Relaxed structures: Mo5Ag

Films of Mo5Ag with (100) faces were cut to different thicknesses. Each has the bulk's composition, and bare surfaces. Indices refer to the conventional cell of the ordered crystal (P2/m). On the cubic axes of the simpler crystal in which Mo and Ag aren't told apart, (100) is of the type {111}. The in-plane lattice was held at the bulk's, and all atoms relaxed.

Mo5Ag (P2/m), relaxed in r2SCAN:
{"group": "P2/m", "cell": {"a": 2.693, "b": 4.487, "c": 7.889, "beta": 91.45}, "sites": [["Ag", "1c", 0, 0, 0.5], ["Mo", "1b", 0, 0.5, 0], ["Mo", "2m", 0.3296, 0, 0.8394], ["Mo", "2n", 0.3591, 0.5, 0.3206]]}

Mo5Ag (P2/m), relaxed in PBEsol:
{"group": "P2/m", "cell": {"a": 2.674, "b": 4.447, "c": 7.85, "beta": 91.6}, "sites": [["Ag", "1c", 0, 0, 0.5], ["Mo", "1b", 0, 0.5, 0], ["Mo", "2m", 0.325, 0, 0.8394], ["Mo", "2n", 0.3626, 0.5, 0.3214]]}

The (100) surface of Mo5Ag (P2/m), 5.3 Å film, relaxed in r2SCAN:
12
Lattice="7.8892 0 0 0 4.4865 0 0 0 17.6106" pbc="T T F"
Mo 6.86 0 6.919
Mo 2.64 2.243 7.086
Ag 4.129 0 7.282
Mo 0.13 2.243 7.582
Mo 1.458 0 8.243
Mo 5.407 2.243 8.162
Mo 6.655 0 9.368
Mo 2.706 2.243 9.449
Mo 0.094 2.243 10.029
Ag 3.984 0 10.328
Mo 5.473 2.243 10.525
Mo 1.253 0 10.692

The (100) surface of Mo5Ag (P2/m), 5.3 Å film, relaxed in PBEsol:
12
Lattice="7.8503 0 0 0 4.4467 0 0 0 17.6106" pbc="T T F"
Mo 6.813 0 6.932
Mo 2.626 2.223 7.093
Ag 4.101 0 7.307
Mo 0.122 2.223 7.582
Mo 1.443 0 8.227
Mo 5.378 2.223 8.162
Mo 6.63 0 9.383
Mo 2.695 2.223 9.448
Mo 0.101 2.223 10.029
Ag 3.973 0 10.304
Mo 5.448 2.223 10.518
Mo 1.261 0 10.678

The (100) surface of Mo5Ag (P2/m), 8.0 Å film, relaxed in r2SCAN:
18
Lattice="7.8892 0 0 0 4.4865 0 0 0 20.2834" pbc="T T F"
Mo 2.429 2.243 6.822
Mo 6.766 0 6.903
Ag 4.043 0 7.346
Mo 0.042 2.243 7.522
Mo 1.363 0 8.12
Mo 5.471 2.243 8.31
Mo 2.71 2.243 9.177
Mo 6.714 0 9.333
Ag 4.094 0 10.142
Mo 0.15 2.243 10.142
Mo 1.474 0 10.95
Mo 5.478 2.243 11.107
Mo 2.718 2.243 11.973
Mo 6.826 0 12.164
Mo 0.257 2.243 12.762
Ag 4.146 0 12.937
Mo 1.422 0 13.38
Mo 5.76 2.243 13.462

The (100) surface of Mo5Ag (P2/m), 8.0 Å film, relaxed in PBEsol:
18
Lattice="7.8503 0 0 0 4.4467 0 0 0 20.2834" pbc="T T F"
Mo 2.401 2.223 6.83
Mo 6.696 0 6.946
Ag 3.992 0 7.369
Mo 0.018 2.223 7.537
Mo 1.333 0 8.119
Mo 5.416 2.223 8.34
Mo 2.698 2.223 9.175
Mo 6.676 0 9.375
Ag 4.074 0 10.142
Mo 0.149 2.223 10.142
Mo 1.472 0 10.909
Mo 5.45 2.223 11.108
Mo 2.732 2.223 11.943
Mo 6.815 0 12.164
Mo 0.28 2.223 12.747
Ag 4.156 0 12.914
Mo 1.452 0 13.337
Mo 5.748 2.223 13.453

The (100) surface of Mo5Ag (P2/m), 10.7 Å film, relaxed in r2SCAN:
24
Lattice="7.8892 0 0 0 4.4865 0 0 0 22.9561" pbc="T T F"
Mo 6.948 0 6.786
Mo 2.485 2.243 6.838
Ag 4.173 0 7.309
Mo 0.084 2.243 7.533
Mo 1.425 0 8.138
Mo 5.379 2.243 8.475
Mo 6.713 0 9.202
Mo 2.709 2.243 9.189
Ag 4.087 0 10.124
Mo 0.146 2.243 10.123
Mo 1.427 0 10.968
Mo 5.558 2.243 11.037
Mo 2.705 2.243 11.919
Mo 6.836 0 11.988
Ag 4.176 0 12.832
Mo 0.228 2.243 12.833
Mo 1.55 0 13.754
Mo 5.554 2.243 13.768
Mo 2.884 2.243 14.481
Mo 6.838 0 14.819
Mo 0.29 2.243 15.423
Ag 4.09 0 15.647
Mo 5.779 2.243 16.119
Mo 1.315 0 16.17

The (100) surface of Mo5Ag (P2/m), 10.7 Å film, relaxed in PBEsol:
24
Lattice="7.8503 0 0 0 4.4467 0 0 0 22.9561" pbc="T T F"
Mo 6.853 0 6.841
Mo 2.467 2.223 6.855
Ag 4.111 0 7.351
Mo 0.065 2.223 7.556
Mo 1.393 0 8.16
Mo 5.349 2.223 8.485
Mo 2.695 2.223 9.195
Mo 6.678 0 9.253
Ag 4.065 0 10.136
Mo 0.137 2.223 10.133
Mo 1.425 0 10.955
Mo 5.52 2.223 11.057
Mo 2.703 2.223 11.899
Mo 6.797 0 12.001
Ag 4.157 0 12.82
Mo 0.235 2.223 12.823
Mo 1.544 0 13.703
Mo 5.528 2.223 13.761
Mo 2.873 2.223 14.471
Mo 6.83 0 14.796
Mo 0.307 2.223 15.4
Ag 4.112 0 15.605
Mo 1.37 0 16.115
Mo 5.756 2.223 16.101
